Crystal record: Y2ZnSnN4 (Pm)

Y2ZnSnN4 was modelled from Sc2ZnSnN4 (Pm; itself made from GaAlN2 by substitution) by replacing Sc by Y.

PBEsol: plane-wave DFT (our DFT code), gave the structure
HSE06: hybrid DFT (VASP), at the PBEsol geometry
MACE-MPA-0+D3(BJ): machine-learned potential, relaxed for itself
r2SCAN: meta-GGA DFT (VASP), relaxed for itself

Computing times, on virtual CPUs of a shared AMD EPYC server
Method | k-points | One run
PBEsol (our DFT code) | 5×8×4 | 50 s on 1 CPU
r2SCAN (VASP) | 5×8×4 | not given
TASK (VASP) | 5×8×4 | not given
HSE06 (VASP) | 3×4×3 | not given
HSEsol (VASP) | 3×4×3 | not given
MACE-MPA-0+D3(BJ) | n/a | under 1 s on 1 CPU
One run is the wall time to compute the 8-atom cell from scratch, at fixed geometry with those k-points, plus any analysis of its bands, orbitals and charges, which differs between methods.

The cell's proportions changed by 31% as it relaxed.

Property | Method and value
Band gap (eV) | PBEsol gives 0.16, HSE06 gives 1.17, r2SCAN gives 0.46
Formation energy (eV/atom) | PBEsol gives −0.747, MACE-MPA-0+D3(BJ) gives −0.788, r2SCAN gives −0.875
Volume per atom (Å³) | PBEsol gives 15.55, MACE-MPA-0+D3(BJ) gives 15.76, r2SCAN gives 15.82
Bulk modulus (GPa) | PBEsol gives 96, MACE-MPA-0+D3(BJ) gives 84
Harmonic-mean electron mass (m_e) | r2SCAN gives 0.129
Shear modulus (GPa) | PBEsol gives 30, MACE-MPA-0+D3(BJ) gives 27

The PBEsol gap is so narrow that the bands may be crossed or inverted.

At 0 K, PBEsol finds no imaginary vibration at the zone centre, though MACE-MPA-0+D3(BJ) finds a vibration that is very soft or unstable.

Monoclinic, Pm (No. 6), with a = 4.742 Å, b = 3.724 Å, c = 7.044 Å, β = 90.9°
N 1a (0.059, 0, 0.684), 1a (0.576, 0, 0.991), 1b (0.072, 1/2, 0.123), 1b (0.597, 1/2, 0.491)
Y 1a (0.543, 0, 0.658), 1b (0.566, 1/2, 0.175)
Zn 1b (0.009, 1/2, 0.565)
Sn 1a (0.051, 0, 0.980)

Y has 5 N at 2.22 to 2.45 Å; Zn has 3 N at 2.01 to 2.05 Å; Sn has 5 N at 2.09 to 2.49 Å.